Relaxed structures: Ti3RuZn2

Films of Ti3RuZn2 were cut with (110) or (101) faces. Each has the bulk's composition, and bare surfaces. Indices refer to the conventional cell of the ordered crystal (P4/mmm). On the cubic axes of the simpler crystal in which Zn and Ru aren't told apart, (110) is of the type {110} and (101) is of the type {310}. The in-plane lattice was held at the bulk's, and all atoms relaxed.

The (110) surface of Ti3RuZn2 (P4/mmm), 10.9 Å film, relaxed in r2SCAN:
30
Lattice="9.3223 0 0 0 4.3843 0 0 0 21.7078" pbc="T T F"
Zn 1.589 0 6.441
Zn 7.733 0 6.441
Ti 3.292 2.192 6.414
Ti 6.03 2.192 6.414
Ru 4.661 0 6.602
Ti 0 2.192 6.588
Ti 3.175 0 8.624
Ti 6.147 0 8.624
Ti 0 0 8.668
Zn 1.642 2.192 8.669
Ru 4.661 2.192 8.671
Zn 7.68 2.192 8.669
Zn 1.619 0 10.854
Ru 4.661 0 10.854
Zn 7.703 0 10.854
Ti 0 2.192 10.854
Ti 3.182 2.192 10.854
Ti 6.14 2.192 10.854
Ti 0 0 13.04
Zn 1.642 2.192 13.039
Ru 4.661 2.192 13.037
Zn 7.68 2.192 13.039
Ti 3.175 0 13.084
Ti 6.147 0 13.084
Ru 4.661 0 15.106
Ti 0 2.192 15.119
Zn 1.589 0 15.266
Zn 7.733 0 15.266
Ti 3.292 2.192 15.294
Ti 6.03 2.192 15.294

The (110) surface of Ti3RuZn2 (P4/mmm), 10.9 Å film, relaxed in PBEsol:
30
Lattice="9.2637 0 0 0 4.3539 0 0 0 21.7078" pbc="T T F"
Zn 1.585 0 6.468
Zn 7.678 0 6.468
Ti 3.27 2.177 6.458
Ti 5.994 2.177 6.458
Ru 4.632 0 6.625
Ti 0 2.177 6.625
Ti 3.153 0 8.647
Ti 6.111 0 8.647
Ti 0 0 8.673
Zn 1.628 2.177 8.691
Ru 4.632 2.177 8.684
Zn 7.635 2.177 8.691
Zn 1.595 0 10.854
Ru 4.632 0 10.854
Zn 7.668 0 10.854
Ti 0 2.177 10.854
Ti 3.165 2.177 10.854
Ti 6.099 2.177 10.854
Ti 0 0 13.035
Zn 1.628 2.177 13.017
Ru 4.632 2.177 13.024
Zn 7.635 2.177 13.017
Ti 3.153 0 13.061
Ti 6.111 0 13.061
Ru 4.632 0 15.083
Ti 0 2.177 15.083
Zn 1.585 0 15.239
Zn 7.678 0 15.239
Ti 3.27 2.177 15.25
Ti 5.994 2.177 15.25

The (101) surface of Ti3RuZn2 (P4/mmm), 8.8 Å film, relaxed in r2SCAN:
18
Lattice="9.8243 0 0 0 3.1001 0 0 0 20.8278" pbc="T T F"
Ti 5.663 0 6.539
Zn 1.26 1.55 6.459
Ti 8.933 0 7.384
Ru 4.132 1.55 7.585
Zn 6.933 1.55 8.323
Ti 2.149 0 8.418
Zn 0.055 1.55 9.336
Ti 4.955 0 9.49
Ti 7.87 0 10.414
Ru 2.958 1.55 10.414
Ti 0.961 0 11.338
Zn 5.861 1.55 11.492
Ti 3.767 0 12.41
Zn 8.807 1.55 12.505
Ru 1.784 1.55 13.242
Ti 6.808 0 13.444
Ti 0.253 0 14.289
Zn 4.656 1.55 14.368

The (101) surface of Ti3RuZn2 (P4/mmm), 8.8 Å film, relaxed in PBEsol:
18
Lattice="9.7619 0 0 0 3.0787 0 0 0 20.8278" pbc="T T F"
Zn 1.294 1.539 6.486
Ti 5.645 0 6.573
Ti 8.894 0 7.382
Ru 4.11 1.539 7.598
Zn 6.91 1.539 8.341
Ti 2.143 0 8.449
Zn 0.04 1.539 9.33
Ti 4.934 0 9.502
Ti 7.82 0 10.414
Ru 2.939 1.539 10.414
Ti 0.944 0 11.326
Zn 5.839 1.539 11.498
Ti 3.735 0 12.379
Zn 8.73 1.539 12.487
Ru 1.768 1.539 13.229
Ti 6.746 0 13.446
Ti 0.233 0 14.254
Zn 4.585 1.539 14.342
